Relaxed structures: Sn2SiGe3

In Sn2SiGe3, every Sn atom was replaced by C or Pb. Each began in the structure of Sn2SiGe3, and the atoms and the lattice relaxed within its symmetry.

Sn2SiGe3 (Imm2), relaxed in r2SCAN:
{"group": "Imm2", "cell": {"a": 4.164, "b": 4.206, "c": 17.942}, "sites": [["Ge", "2a", 0, 0, 0.5882], ["Ge", "2b", 0, 0.5, 0.0112], ["Ge", "2b", 0, 0.5, 0.6649], ["Si", "2a", 0, 0, 0.2388], ["Sn", "2a", 0, 0, 0.9241], ["Sn", "2b", 0, 0.5, 0.3229]]}

Sn2SiGe3 (Imm2), relaxed in PBEsol:
{"group": "Imm2", "cell": {"a": 4.148, "b": 4.205, "c": 17.917}, "sites": [["Ge", "2a", 0, 0, 0.0112], ["Ge", "2a", 0, 0, 0.6648], ["Ge", "2b", 0, 0.5, 0.5885], ["Si", "2b", 0, 0.5, 0.2388], ["Sn", "2a", 0, 0, 0.3225], ["Sn", "2b", 0, 0.5, 0.9242]]}

Sn2SiGe3 (Imm2), relaxed in HSE06:
{"group": "Imm2", "cell": {"a": 4.17, "b": 4.204, "c": 17.913}, "sites": [["Ge", "2a", 0, 0, 0.588], ["Ge", "2b", 0, 0.5, 0.0109], ["Ge", "2b", 0, 0.5, 0.6651], ["Si", "2a", 0, 0, 0.2391], ["Sn", "2a", 0, 0, 0.9237], ["Sn", "2b", 0, 0.5, 0.3231]]}

C2SiGe3 (Imm2), unstable to distortion according to a learned potential, relaxed in PBEsol:
{"group": "Imm2", "cell": {"a": 3.201, "b": 3.715, "c": 15.336}, "sites": [["C", "2a", 0, 0, 0.6036], ["C", "2b", 0, 0.5, 0.6537], ["Ge", "2a", 0, 0, 0.9325], ["Ge", "2b", 0, 0.5, 0.0304], ["Ge", "2b", 0, 0.5, 0.3118], ["Si", "2a", 0, 0, 0.2179]]}

C2SiGe3 (Imm2), unstable to distortion according to a learned potential, relaxed in HSE06:
{"group": "Imm2", "cell": {"a": 3.175, "b": 3.758, "c": 15.352}, "sites": [["C", "2a", 0, 0, 0.6045], ["C", "2b", 0, 0.5, 0.653], ["Ge", "2a", 0, 0, 0.9343], ["Ge", "2b", 0, 0.5, 0.0313], ["Ge", "2b", 0, 0.5, 0.3099], ["Si", "2a", 0, 0, 0.217]]}

Pb2SiGe3 (Imm2), relaxed in PBEsol:
{"group": "Imm2", "cell": {"a": 3.974, "b": 4.328, "c": 19.403}, "sites": [["Ge", "2a", 0, 0, 0.0175], ["Ge", "2a", 0, 0, 0.6614], ["Ge", "2b", 0, 0.5, 0.5922], ["Pb", "2a", 0, 0, 0.3137], ["Pb", "2b", 0, 0.5, 0.9328], ["Si", "2b", 0, 0.5, 0.2325]]}

Pb2SiGe3 (Imm2), relaxed in HSE06:
{"group": "Imm2", "cell": {"a": 4.088, "b": 4.325, "c": 19.011}, "sites": [["Ge", "2a", 0, 0, 0.0161], ["Ge", "2a", 0, 0, 0.6624], ["Ge", "2b", 0, 0.5, 0.591], ["Pb", "2a", 0, 0, 0.3166], ["Pb", "2b", 0, 0.5, 0.9299], ["Si", "2b", 0, 0.5, 0.2339]]}

Pb2SiGe3 (Imm2), held on the lattice of Sn2SiGe3, relaxed in r2SCAN:
{"group": "Imm2", "cell": {"a": 4.165, "b": 4.206, "c": 17.939}, "sites": [["Ge", "2a", 0, 0, 0.0171], ["Ge", "2a", 0, 0, 0.6632], ["Ge", "2b", 0, 0.5, 0.5902], ["Pb", "2a", 0, 0, 0.3184], ["Pb", "2b", 0, 0.5, 0.9281], ["Si", "2b", 0, 0.5, 0.2329]]}

Pb2SiGe3 (Imm2), held on the lattice of Sn2SiGe3, relaxed in PBEsol:
{"group": "Imm2", "cell": {"a": 4.148, "b": 4.205, "c": 17.917}, "sites": [["Ge", "2a", 0, 0, 0.5906], ["Ge", "2b", 0, 0.5, 0.0174], ["Ge", "2b", 0, 0.5, 0.6631], ["Pb", "2a", 0, 0, 0.9285], ["Pb", "2b", 0, 0.5, 0.3178], ["Si", "2a", 0, 0, 0.2326]]}

Pb2SiGe3 (Imm2), held on the lattice of Sn2SiGe3, relaxed in HSE06:
{"group": "Imm2", "cell": {"a": 4.17, "b": 4.204, "c": 17.912}, "sites": [["Ge", "2a", 0, 0, 0.59], ["Ge", "2b", 0, 0.5, 0.0163], ["Ge", "2b", 0, 0.5, 0.6635], ["Pb", "2a", 0, 0, 0.9275], ["Pb", "2b", 0, 0.5, 0.3189], ["Si", "2a", 0, 0, 0.2338]]}
